Relaxed structures: Sr3Au2Sn

Films of Sr3Au2Sn with (101) faces were cut to different thicknesses. Each has the bulk's composition, and bare surfaces. Indices refer to the conventional cell of the ordered crystal (P4/mmm). The in-plane lattice was held at the bulk's, and all atoms relaxed.

Sr3Au2Sn (P4/mmm), relaxed in r2SCAN:
{"group": "P4/mmm", "cell": {"a": 3.845, "c": 11.892}, "sites": [["Au", "2h", 0.5, 0.5, 0.1585], ["Sn", "1d", 0.5, 0.5, 0.5], ["Sr", "1a", 0, 0, 0], ["Sr", "2g", 0, 0, 0.3197]]}

The (101) surface of Sr3Au2Sn (P4/mmm), 3.6 Å film, relaxed in r2SCAN:
6
Lattice="12.4994 0 0 0 3.8446 0 0 0 15.4583" pbc="T T F"
Sr 7.227 0 6.212
Au 1.268 1.922 7.532
Sr 11.323 0 7.729
Sn 5.073 1.922 7.729
Au 8.878 1.922 7.926
Sr 2.919 0 9.247

The (101) surface of Sr3Au2Sn (P4/mmm), 3.6 Å film, relaxed in PBEsol:
6
Lattice="12.3464 0 0 0 3.7881 0 0 0 15.4583" pbc="T T F"
Sr 7.15 0 6.168
Au 1.307 1.894 7.548
Sr 11.184 0 7.729
Sn 5.011 1.894 7.729
Au 8.715 1.894 7.911
Sr 2.872 0 9.29

The (101) surface of Sr3Au2Sn (P4/mmm), 7.2 Å film, relaxed in r2SCAN:
12
Lattice="12.4994 0 0 0 3.8446 0 0 0 19.0637" pbc="T T F"
Au 0.668 1.922 6.382
Sr 7.424 0 6.897
Sr 11.162 0 7.779
Sn 5.11 1.922 8.213
Sr 2.34 0 8.268
Au 8.797 1.922 8.996
Au 0.172 1.922 10.068
Sr 6.629 0 10.796
Sn 3.859 1.922 10.851
Sr 10.307 0 11.285
Sr 1.545 0 12.167
Au 8.302 1.922 12.682

The (101) surface of Sr3Au2Sn (P4/mmm), 7.2 Å film, relaxed in PBEsol:
12
Lattice="12.3464 0 0 0 3.7881 0 0 0 19.0637" pbc="T T F"
Au 0.635 1.894 6.436
Sr 7.352 0 6.912
Sr 11.012 0 7.821
Sn 5.077 1.894 8.231
Sr 2.32 0 8.256
Au 8.623 1.894 9.04
Au 0.236 1.894 10.024
Sr 6.539 0 10.808
Sn 3.783 1.894 10.833
Sr 10.194 0 11.243
Sr 1.508 0 12.152
Au 8.225 1.894 12.628

The (101) surface of Sr3Au2Sn (P4/mmm), 10.8 Å film, relaxed in r2SCAN:
18
Lattice="12.4994 0 0 0 3.8446 0 0 0 22.6691" pbc="T T F"
Sr 7.305 0 6.669
Au 0.858 1.922 6.751
Sr 11.104 0 7.662
Sn 5.039 1.922 8.036
Sr 2.427 0 8.685
Au 8.778 1.922 8.807
Au 12.435 1.922 9.923
Sr 6.617 0 10.42
Sr 10.146 0 11.335
Sn 3.896 1.922 11.335
Sr 1.176 0 12.249
Au 7.857 1.922 12.747
Au 11.514 1.922 13.862
Sr 5.365 0 13.985
Sn 2.754 1.922 14.634
Sr 9.188 0 15.007
Au 6.935 1.922 15.919
Sr 0.488 0 16

The (101) surface of Sr3Au2Sn (P4/mmm), 10.8 Å film, relaxed in PBEsol:
18
Lattice="12.3464 0 0 0 3.7881 0 0 0 22.6691" pbc="T T F"
Sr 7.19 0 6.712
Au 0.821 1.894 6.85
Sr 10.921 0 7.693
Sn 4.978 1.894 8.122
Sr 2.376 0 8.728
Au 8.615 1.894 8.844
Au 12.274 1.894 9.886
Sr 6.557 0 10.467
Sr 10.022 0 11.335
Sn 3.849 1.894 11.335
Sr 1.14 0 12.202
Au 7.769 1.894 12.783
Au 11.429 1.894 13.825
Sr 5.321 0 13.942
Sn 2.719 1.894 14.547
Sr 9.123 0 14.976
Au 6.877 1.894 15.82
Sr 0.507 0 15.957

The (101) surface of Sr3Au2Sn (P4/mmm), 14.4 Å film, relaxed in r2SCAN:
24
Lattice="12.4994 0 0 0 3.8446 0 0 0 26.2746" pbc="T T F"
Sr 7.432 0 6.519
Au 1.046 1.922 6.931
Sn 5.044 1.922 7.598
Sr 11.221 0 7.662
Au 8.77 1.922 8.755
Sr 2.596 0 8.851
Au 0.008 1.922 9.952
Sr 6.444 0 10.219
Sr 10.07 0 11.221
Sn 3.82 1.922 11.625
Sr 1.074 0 12.363
Au 7.858 1.922 12.569
Au 11.258 1.922 13.705
Sr 5.542 0 13.911
Sn 2.795 1.922 14.65
Sr 9.045 0 15.053
Sr 0.172 0 16.055
Au 6.608 1.922 16.323
Sr 4.02 0 17.423
Au 10.345 1.922 17.519
Sr 7.895 0 18.613
Sn 1.572 1.922 18.677
Au 5.569 1.922 19.343
Sr 11.684 0 19.756

The (101) surface of Sr3Au2Sn (P4/mmm), 14.4 Å film, relaxed in PBEsol:
24
Lattice="12.3464 0 0 0 3.7881 0 0 0 26.2746" pbc="T T F"
Sr 7.332 0 6.605
Au 1.061 1.894 7.049
Sr 11.075 0 7.707
Sn 4.95 1.894 7.684
Au 8.64 1.894 8.81
Sr 2.54 0 8.951
Au 0.011 1.894 9.958
Sr 6.385 0 10.269
Sr 9.957 0 11.233
Sn 3.786 1.894 11.642
Sr 1.042 0 12.37
Au 7.78 1.894 12.588
Au 11.101 1.894 13.686
Sr 5.493 0 13.904
Sn 2.749 1.894 14.633
Sr 8.924 0 15.042
Sr 0.15 0 16.005
Au 6.524 1.894 16.316
Sr 3.995 0 17.323
Au 10.241 1.894 17.465
Sr 7.807 0 18.568
Sn 1.585 1.894 18.591
Au 5.474 1.894 19.226
Sr 11.549 0 19.67
